Relaxed structures: CrAsSe4

Biaxial strain was applied to a sheet of CrAsSe4 in its plane. Positive strain is tensile. Only the atoms relaxed in the strained cells.

A sheet of CrAsSe4, spin-polarized, relaxed in PBEsol (VASP):
6
Lattice="3.4154 0 0 0 6.3496 0 0 0 15.9142" pbc="T T F"
Se 1.761 1.047 6.529
Se 0.053 4.405 6.474
Cr 0.053 0 7.957
As 1.761 3.175 7.957
Se 0.053 1.945 9.44
Se 1.761 5.302 9.385

A sheet of CrAsSe4, -3% biaxial strain in its plane, spin-polarized, relaxed in PBEsol (VASP):
6
Lattice="3.313 0 0 0 6.1586 0 0 0 15.9142" pbc="T T F"
Se 0.052 4.272 6.436
Se 1.708 1.026 6.488
Cr 0.052 0 7.957
As 1.708 3.079 7.957
Se 1.708 5.132 9.426
Se 0.052 1.887 9.478

A sheet of CrAsSe4, -1.5% biaxial strain in its plane, spin-polarized, relaxed in PBEsol (VASP):
6
Lattice="3.3642 0 0 0 6.2539 0 0 0 15.9142" pbc="T T F"
Se 1.735 1.037 6.509
Se 0.053 4.336 6.456
Cr 0.053 0 7.957
As 1.735 3.127 7.957
Se 1.735 5.217 9.405
Se 0.053 1.918 9.458

A sheet of CrAsSe4, +1.5% biaxial strain in its plane, spin-polarized, relaxed in PBEsol (VASP):
6
Lattice="3.4667 0 0 0 6.4444 0 0 0 15.9142" pbc="T T F"
Se 1.787 1.058 6.55
Se 0.054 4.472 6.492
Cr 0.054 0 7.957
As 1.787 3.222 7.957
Se 0.054 1.973 9.422
Se 1.787 5.387 9.364

A sheet of CrAsSe4, +3% biaxial strain in its plane, spin-polarized, relaxed in PBEsol (VASP):
6
Lattice="3.5179 0 0 0 6.5396 0 0 0 15.9142" pbc="T T F"
Se 0.055 4.54 6.51
Se 1.814 1.067 6.571
Cr 0.055 0 7.957
As 1.814 3.27 7.957
Se 1.814 5.473 9.344
Se 0.055 2 9.404
